Relaxed structures: Pd2SiGe

Films of Pd2SiGe with (001) faces were cut to different thicknesses. Each has the bulk's composition, and bare surfaces. Indices refer to the conventional cell of the ordered crystal (P21). The in-plane lattice was held at the bulk's, and all atoms relaxed.

Pd2SiGe (P21), relaxed in PBE:
{"group": "P2_1", "cell": {"a": 4.964, "b": 4.722, "c": 5.419, "beta": 96.36}, "sites": [["Ge", "2a", 0.1409, 0.6338, 0.0795], ["Pd", "2a", 0.1691, 0.8761, 0.5416], ["Pd", "2a", 0.3976, 0.1268, 0.1225], ["Si", "2a", 0.3369, 0.3633, 0.5412]]}

The (001) surface of Pd2SiGe (P21), 5.4 Å film, relaxed in PBE:
8
Lattice="4.7232 0 0 0 4.9648 0 0 0 17.498" pbc="T T F"
Ge 1.661 0.743 6.739
Pd 4.02 1.465 7.133
Si 0.746 3.042 8.133
Pd 3.019 3.921 8.099
Pd 0.657 0.158 9.399
Si 3.108 1.037 9.365
Pd 1.658 2.614 10.365
Ge 4.023 3.336 10.759

The (001) surface of Pd2SiGe (P21), 10.7 Å film, relaxed in PBE:
16
Lattice="4.7232 0 0 0 4.9648 0 0 0 22.856" pbc="T T F"
Ge 1.784 0.54 6.748
Pd 4.177 1.337 7.233
Si 0.561 3.442 7.549
Pd 2.949 3.651 8.463
Si 2.989 1.1 9.265
Pd 0.667 0.031 9.515
Pd 1.724 2.421 10.924
Ge 4.042 3.395 10.881
Pd 4.085 1.068 11.932
Ge 1.681 0.094 11.975
Pd 3.029 3.458 13.341
Si 0.627 2.389 13.591
Pd 0.588 4.803 14.393
Si 2.922 0.047 15.307
Pd 1.816 2.152 15.623
Ge 4.145 2.949 16.108

The (001) surface of Pd2SiGe (P21), 16.1 Å film, relaxed in PBE:
24
Lattice="4.7232 0 0 0 4.9648 0 0 0 28.214" pbc="T T F"
Ge 1.796 1.194 6.361
Pd 4.153 1.729 6.851
Si 0.749 3.253 8.068
Pd 3.007 4.118 8.082
Si 2.998 1.501 8.906
Pd 0.615 0.48 9.164
Pd 1.654 2.845 10.423
Ge 3.968 3.949 10.862
Ge 1.739 0.525 11.59
Pd 4.12 1.681 12.061
Pd 0.587 4.748 13.833
Si 2.951 0.579 14.019
Si 0.59 2.32 14.195
Pd 2.949 3.116 14.381
Pd 1.759 1.218 16.153
Ge 4.101 2.373 16.624
Ge 1.607 3.914 17.352
Pd 4.016 0.054 17.791
Pd 2.976 2.419 19.05
Si 0.637 1.397 19.308
Pd 0.645 3.745 20.132
Si 3.111 4.611 20.146
Pd 1.792 1.17 21.363
Ge 4.157 1.705 21.853

The (001) surface of Pd2SiGe (P21), 21.4 Å film, relaxed in PBE:
32
Lattice="4.7232 0 0 0 4.9648 0 0 0 33.572" pbc="T T F"
Ge 1.835 0.784 6.649
Pd 4.185 1.402 7.072
Si 0.836 2.881 8.315
Pd 3.089 3.766 8.33
Si 3.103 1.163 9.177
Pd 0.735 0.171 9.327
Pd 1.724 2.502 10.716
Ge 4.032 3.616 10.945
Ge 1.728 0.079 11.867
Pd 4.096 1.262 11.995
Si 0.545 2.323 13.888
Pd 2.857 3.124 13.875
Si 2.934 0.632 14.347
Pd 0.499 4.784 14.268
Pd 1.63 1.74 16.12
Ge 3.958 2.987 16.388
Ge 1.596 4.286 17.184
Pd 3.992 0.568 17.452
Si 0.572 1.676 19.225
Pd 2.861 2.489 19.304
Pd 0.495 4.149 19.697
Si 2.907 4.95 19.684
Pd 1.735 1.046 21.577
Ge 4.09 2.229 21.705
Ge 1.67 3.658 22.627
Pd 4.085 4.772 22.856
Pd 3.096 2.138 24.245
Si 0.741 1.145 24.395
Pd 0.727 3.507 25.242
Si 3.197 4.392 25.257
Pd 1.824 0.906 26.5
Ge 4.197 1.525 26.923
